Ir2Br3Cl3 (Cm)

This crystal was built from IrCl3 (C2/m) by making a 1 + 1 superlattice of Cl and Br (001) planes.

Method
Structure relaxed by r2SCAN+D3(BJ) in our DFT code. Also run on that structure: the hybrid HSE06@PBE (GPAW). Relaxed separately: PBE+D3(BJ) (our DFT code).

Computing times, on virtual CPUs of a shared Intel Xeon (Granite Rapids) server
Method | k-points | One run
r2SCAN+D3(BJ) (our DFT code) | 4×5×5 | 2.9 min on 1 CPU
r2SCAN+D3(BJ) (VASP) | 4×5×5 | not given
PBE+D3(BJ) (our DFT code) | 4×5×5 | 91 s on 1 CPU
r2SCAN (VASP) | 4×5×5 | not given
HSE06@PBE (GPAW) | 3×3×3 | not given
One run is the wall time to compute the 8-atom cell from scratch, at fixed geometry with those k-points, plus any analysis of its bands, orbitals and charges, which differs between methods.

The HSE06@PBE k-mesh misses a band edge, which was reached by a step of 0.17 eV along the r2SCAN+D3(BJ) bands. Spin-orbit coupling is left out of the properties listed below, though the crystal holds Ir. The formation energy's elemental references include the Br2 molecule.

Structure
The crystal is monoclinic (Cm). Its primitive cell in JSON:
{"lattice_angstrom": [[-1.9611, 0.0, 5.8252], [6.2108, 0.0, -0.0023], [-3.1054, 5.3813, 0.0012]], "species": ["Br", "Br", "Br", "Cl", "Cl", "Cl", "Ir", "Ir"], "fractional": [[0.2314, 0.5729, 0.6607], [0.2342, 0.2332, 0.0], [0.2314, 0.9122, 0.3393], [0.7715, 0.0648, 0.6366], [0.7702, 0.7915, 0.0], [0.7715, 0.4282, 0.3634], [0.995, 0.8319, 0.6668], [0.995, 0.1651, 0.3332]]}

Properties
Property | r2SCAN+D3(BJ) | HSE06@PBE | PBE+D3(BJ)
Band gap (eV) | 1.90 | 2.91 | 1.50
Formation energy (eV/atom) | −0.668 | n/a | −0.528
Volume per atom (Å³) | 24.33 | n/a | 24.35
Bulk modulus (GPa) | n/a | n/a | 26

In r2SCAN+D3(BJ) the gap is indirect; the valence edge is mainly Ir d and Br p. The machine-learned potential PET-OMAD-S+D3(BJ) disagrees on the volume per atom, giving 22.40 Å³.

Stability
At 0 K, PBE+D3(BJ) finds no imaginary vibration at the zone centre.